Hexagonal Sn2SSe3 from first principles

Sn2SSe3 was built from W2SSe3 (P-6m2; itself made from WSe2 by substitution) by replacing W by Sn.

The geometry is from PBE+D3(BJ) (our DFT code, 420 eV cutoff) under symmetry constraints. Single-point runs followed with LAK (VASP).

Computing times, on virtual CPUs of a shared Intel Xeon (Granite Rapids) server
Method | k-points | One run
PBE+D3(BJ) (our DFT code) | 11×11×1 | 2.2 min on 1 CPU
LAK (VASP) | 11×11×1 | not given
HSEsol (our DFT code) | 6×6×1 | 3.4 min on 2 CPUs
One run is the wall time to compute the 12-atom cell from scratch, at fixed geometry with those k-points, plus any analysis of its bands, orbitals and charges, which differs between methods.

The cell's proportions changed by 29% as it relaxed. A machine-learned potential finds that this structure, once disturbed, distorts and gains at least 214 meV per atom. The density of states is a broadened average over interpolated bands, and can be 20% or more from the value at the Fermi level itself. The formation energy's elemental references include the S8 molecule.

Property | PBE+D3(BJ) | LAK
Formation energy (eV/atom) | −0.193 | n/a
Volume per atom (Å³) | 23.52 | n/a
Density of states within 0.4 eV of E_F (states/eV per atom) | 0.39 | 0.32
Highest phonon at Γ (cm⁻¹) | 263 | n/a

It has no band gap in PBE+D3(BJ), and the states at the Fermi level are mainly Se p. With 15×15×2 k-points in place of 11×11×1, PBE+D3(BJ) gives a density of states within 0.4 eV of E_F of 0.45 states/eV per atom.

At 0 K, PBE+D3(BJ) finds it unstable, with imaginary vibration at the zone centre (down to 44i cm⁻¹).

The crystal is hexagonal (P-6m2). Its primitive cell in fractional coordinates:
a, b, c = 3.785, 3.785, 22.753 Å; α, β, γ = 90°, 90°, 120°
S 0 0 0.1763
S 0 0 0.8237
Se 0 0 0.3247
Se 0.3333 0.6667 0.0762
Se 0.3333 0.6667 0.9238
Se 0.3333 0.6667 0.5773
Se 0 0 0.6753
Se 0.3333 0.6667 0.4227
Sn 0.3333 0.6667 0.2464
Sn 0 0 0
Sn 0.3333 0.6667 0.7536
Sn 0 0 0.5